Crystal record: SrRh2As2 (P21/c)

The starting structure is a calculated one from the Materials Cloud three-dimensional crystals database, as copied in the data set Massive Atomic Diversity.

Method
r2SCAN: meta-GGA DFT (our DFT code), gave the structure
HSE06: hybrid DFT (our DFT code), at the r2SCAN geometry
PBEsol: plane-wave DFT (our DFT code), relaxed for itself
MACE-MPA-0: machine-learned potential, relaxed for itself

Computing times, on virtual CPUs of a shared AMD EPYC server
Method | k-points | One run
r2SCAN (our DFT code) | 7×3×4 | 1.7 min on 2 CPUs
r2SCAN (VASP) | 7×3×4 | not given
PBEsol (our DFT code) | 7×3×4 | 67 s on 2 CPUs
r2SCAN+SOC (our DFT code) | 7×3×4 | 79 s on 8 CPUs
HSE06 (our DFT code) | 7×3×4 | 80 s on 12 CPUs
HSE12s (our DFT code) | 7×3×4 | 92 s on 12 CPUs
MACE-MPA-0 | n/a | under 1 s on 1 CPU
One run is the wall time to compute the 20-atom cell from scratch, at fixed geometry with those k-points, plus any analysis of its bands, orbitals and charges, which differs between methods.

HSE06 tends to make a metal's bands too wide and its moments too large, so a GGA is often nearer to measurement. The density of states is a broadened average over interpolated bands, and can be 20% or more from the value at the Fermi level itself.

Structure
Monoclinic, P21/c (No. 14), with a = 4.228 Å, b = 11.383 Å, c = 8.435 Å, β = 95.6°
As 4e (0.182, 0.4114, 0.113), 4e (0.279, 0.1212, 0.109)
Sr 4e (0.243, 0.7546, 0.136)
Rh 4e (0.778, 0.0079, 0.119), 4e (0.314, 0.0113, 0.352)

Properties
Property | r2SCAN | HSE06 | PBEsol | MACE-MPA-0
Formation energy (eV/atom) | −0.904 | n/a | −0.813 | −0.789
Volume per atom (Å³) | 20.20 | n/a | 19.47 | 20.64
Bulk modulus (GPa) | n/a | n/a | 79 | 60
Density of states within 0.4 eV of E_F (states/eV per atom) | 0.40 | 0.27 | 0.43 | n/a
Shear modulus (GPa) | n/a | n/a | 38 | 22
Debye temperature from elasticity (K) | n/a | n/a | 276 | 213
Highest phonon at Γ (cm⁻¹) | n/a | n/a | 269 | 211

It has no band gap in r2SCAN. It has none in HSE06 or HSE12s either.

Stability
At 0 K, PBEsol finds no imaginary vibration at the zone centre.